Crystal record: WTi3CN (Amm2)

WTi3CN was built from HfTi3CN (Amm2; itself made from Ti2N by substitution) by replacing Hf by W.

Method
We optimised the atoms and lattice with plane-wave r2SCAN in our DFT code, keeping the symmetry. For comparison we relaxed it with the hybrid HSE06 (our DFT code), PBEsol (our DFT code) and the machine-learned potential PET-MAD-S 1.6.

Computing times, on virtual CPUs of a shared AMD EPYC server
Method | k-points | One run
r2SCAN (our DFT code) | 12×8×8 | 66 s on 1 CPU
r2SCAN (VASP) | 12×8×8 | not given
PBEsol (our DFT code) | 12×8×8 | 42 s on 1 CPU
r2SCAN (our DFT code, second run) | 12×8×8 | 41 s on 1 CPU
HISS (our DFT code) | 10×7×7 | 54 s on 4 CPUs
HSE06 (our DFT code) | 10×7×7 | 54 s on 4 CPUs
PET-MAD-S 1.6 | n/a | under 1 s on 1 CPU
One run is the wall time to compute the 6-atom cell from scratch, at fixed geometry with those k-points, plus any analysis of its bands, orbitals and charges, which differs between methods.

A machine-learned potential finds that this structure, once disturbed, distorts and gains at least 27 meV per atom. The formation energy's elemental references include diamond-cubic C. HSE06 tends to make a metal's bands too wide and its moments too large, so a GGA is often nearer to measurement. The density of states is a broadened average over interpolated bands, and can be 20% or more from the value at the Fermi level itself.

Structure
Orthorhombic, Amm2 (No. 38), with a = 3.063 Å, b = 7.032 Å, c = 6.965 Å
C 2b (1/2, 0, 0.503)
N 2a (0, 0, 0.994)
Ti 2b (1/2, 0, 0.795), 4d (0, 0.207, 0.499)
W 2b (1/2, 0, 0.208)

Stability
At 0 K, PBEsol finds it unstable, with imaginary vibration at the zone centre (down to 40i cm⁻¹).

Properties
Formation energy (eV/atom): r2SCAN gives −0.897, HSE06 gives −0.867, PBEsol gives −0.894, PET-MAD-S 1.6 gives −0.925
Volume per atom (Å³): r2SCAN gives 12.50, HSE06 gives 12.31, PBEsol gives 12.28, PET-MAD-S 1.6 gives 12.44
Bulk modulus (GPa): PET-MAD-S 1.6 gives 230
Density of states at E_F (states/eV per atom): r2SCAN gives 0.50, HSE06 gives 0.40, PBEsol gives 0.51
Highest phonon at Γ (cm⁻¹): PBEsol gives 757, PET-MAD-S 1.6 gives 721

It has no band gap in r2SCAN, and the states at the Fermi level are mainly Ti d and W d. It has none in HISS or HSE06 either.